Relaxed structures: Zr2Ni

A uniaxial stress strained Zr2Ni along [100]. Positive strain is tensile. The atoms and the rest of the lattice relaxed, so that the only stress is the imposed one.

Zr2Ni (I4/mcm), -1.5% uniaxial strain along [100], relaxed in PBE (VASP):
{"group": "Ibam", "cell": {"a": 6.406, "b": 6.566, "c": 5.252}, "sites": [["Ni", "4a", 0, 0, 0.25], ["Zr", "8j", 0.1634, 0.3368, 0]]}

Zr2Ni (I4/mcm), -3% uniaxial strain along [100], relaxed in PBE (VASP):
{"group": "Ibam", "cell": {"a": 6.308, "b": 6.631, "c": 5.274}, "sites": [["Ni", "4a", 0, 0, 0.25], ["Zr", "8j", 0.1636, 0.3367, 0]]}

Zr2Ni (I4/mcm), -4.5% uniaxial strain along [100], relaxed in PBE (VASP):
{"group": "Ibam", "cell": {"a": 6.211, "b": 6.697, "c": 5.3}, "sites": [["Ni", "4a", 0, 0, 0.25], ["Zr", "8j", 0.1637, 0.3365, 0]]}

Zr2Ni (I4/mcm), -4.5% uniaxial strain along [100], relaxed in r2SCAN (VASP):
{"group": "Ibam", "cell": {"a": 6.179, "b": 6.689, "c": 5.291}, "sites": [["Ni", "4a", 0, 0, 0.25], ["Zr", "8j", 0.1656, 0.3368, 0]]}

Zr2Ni (I4/mcm), -4.5% uniaxial strain along [100], other dimensions held, relaxed in PBE (VASP):
{"group": "Ibam", "cell": {"a": 6.211, "b": 6.503, "c": 5.234}, "sites": [["Ni", "4a", 0, 0, 0.25], ["Zr", "8j", 0.1628, 0.3368, 0]]}
